Computed properties of BiMoN3 (Pmc21)

This crystal was modelled from YMoN3 (Pmc21) by replacing Y by Bi.

How was it computed?
Our DFT code relaxed the cell in HSE06, with our DFT code's soft PAW datasets, plane waves to 420 eV, Gaussian smearing of 0.02 eV. A copy was also relaxed with r2SCAN (our DFT code), r2SCAN+SOC (our DFT code) and the machine-learned potential PET-OMat-S+D3(BJ).

Computing times, on virtual CPUs of a shared AMD EPYC server
Method | k-points | One run
HSE06 (our DFT code) | 8×5×5 | 81 s on 4 CPUs
r2SCAN (our DFT code) | 8×5×5 | 74 s on 1 CPU
r2SCAN+SOC (our DFT code) | 8×5×5 | 77 s on 2 CPUs
r2SCAN-L (VASP) | 8×5×5 | not given
r2SCANh (our DFT code) | 5×3×3 | 1.8 min on 1 CPU
PET-OMat-S+D3(BJ) | n/a | under 1 s on 1 CPU
One run is the wall time to compute the 10-atom cell from scratch, at fixed geometry with those k-points, plus any analysis of its bands, orbitals and charges, which differs between methods. Semilocal runs correct the energies, forces and stresses of r2SCANh (our DFT code) for a coarse k-mesh, and a single run's time leaves them out.

Where are the atoms?
Orthorhombic, Pmc21 (No. 26), with a = 3.699 Å, b = 5.933 Å, c = 6.452 Å
N 2a (0, 0.261, 0.364), 2b (1/2, 0.046, 0.629), 2b (1/2, 0.466, 0.131)
Bi 2a (0, 0.170, 0.033)
Mo 2b (1/2, 0.303, 0.463)

Bi has 6 N at 2.20 to 2.78 Å; Mo has 5 N at 1.75 to 2.35 Å.

What does the calculation predict?
Property | HSE06 | r2SCAN | r2SCAN+SOC | PET-OMat-S+D3(BJ)
Band gap (eV) | 1.62 | 1.12 | 0.99 | n/a
Formation energy (eV/atom) | 0.303 | 0.115 | 0.191 | 0.060
Volume per atom (Å³) | 14.16 | 14.32 | 14.34 | 13.86
Bulk modulus (GPa) | n/a | n/a | n/a | 84
Harmonic-mean hole mass (m_e) | n/a | 0.54 | 0.47 | n/a
Shear modulus (GPa) | n/a | n/a | n/a | 40

In VASP, PBEsol gives a formation energy of 0.067 eV/atom (while in our DFT code it gives 0.113 eV/atom).

What is known of its stability?
At 0 K, HSE06 finds no imaginary vibration at the zone centre, though PET-OMat-S+D3(BJ) finds it unstable, with imaginary vibration in a supercell of 80 atoms (down to 77i cm⁻¹). In HSE06 it is unstable against its elements.